Ti2ZnGa (I4/mmm)

This crystal was derived from Ti2ZnSn (I4/mmm) by replacing Sn by Ga.

We optimised the atoms and lattice with plane-wave r2SCAN in our DFT code, keeping the symmetry. For comparison we relaxed it with the hybrid HSE06 (our DFT code).

Computing times, on virtual CPUs of a shared AMD EPYC server
Method | k-points | One run
r2SCAN (our DFT code) | 14×14×14 | 65 s on 1 CPU
LAK (VASP) | 14×14×14 | not given
mBEEF (VASP) | 14×14×14 | not given
HSE12 (our DFT code) | 11×11×11 | 48 s on 8 CPUs
HSE06 (our DFT code) | 11×11×11 | 32 s on 8 CPUs
One run is the wall time to compute the 4-atom cell from scratch, at fixed geometry with those k-points, plus any analysis of its bands, orbitals and charges, which differs between methods.

The plasma energy is the unscreened one, from the bands' slopes on the Fermi surface, which was sampled on a fine grid of its own, and not on the k-mesh. It is not the plasmon's energy, which is shifted by transitions between bands. Among metals that have been measured, Drude fits to optical data mostly come within 10% of such values for simple and noble metals. They are up to about 40% lower for transition metals and their compounds, and lower still for strongly correlated ones. The mean over directions is a root mean square. The resistivity is only the part that phonons cause in a perfect, ordered crystal, by the Boltzmann equation with harmonic phonons and no thermal expansion. In tests, half of 74 compounds measured 1.1 to 2 times r2SCAN's value, or 1.2 to 2.1 times PBEsol's, in part from their defects. A quarter measured more, carbides often several times as much, and a few about a third less than was computed. The mean over directions is the inverse of the mean conductivity, and is near a polycrystal's value. HSE06 tends to make a metal's bands too wide and its moments too large, so a GGA is often nearer to measurement.

The crystal is tetragonal (I4/mmm). Its primitive cell in JSON:
{"lattice_angstrom": [[-2.0002, 2.0002, 3.8216], [2.0002, -2.0002, 3.8216], [2.0002, 2.0002, -3.8216]], "species": ["Ti", "Ti", "Zn", "Ga"], "fractional": [[0.75, 0.25, 0.5], [0.25, 0.75, 0.5], [0.0, 0.0, 0.0], [0.5, 0.5, 0.0]]}

Formation energy (eV/atom): r2SCAN gives −0.404, HSE06 gives −0.365
Volume per atom (Å³): r2SCAN gives 15.29, HSE06 gives 15.42
Resistivity from phonons at 300 K (mean over directions), in μΩ cm: r2SCAN gives 27.6
Drude plasma energy (mean over directions), in eV: r2SCAN gives 3.82

It has no band gap in r2SCAN, and the states at the Fermi level are mainly Ti d. It has none in HSE12 or HSE06 either.

At 0 K, r2SCAN finds no imaginary vibration in a supercell of 500 atoms.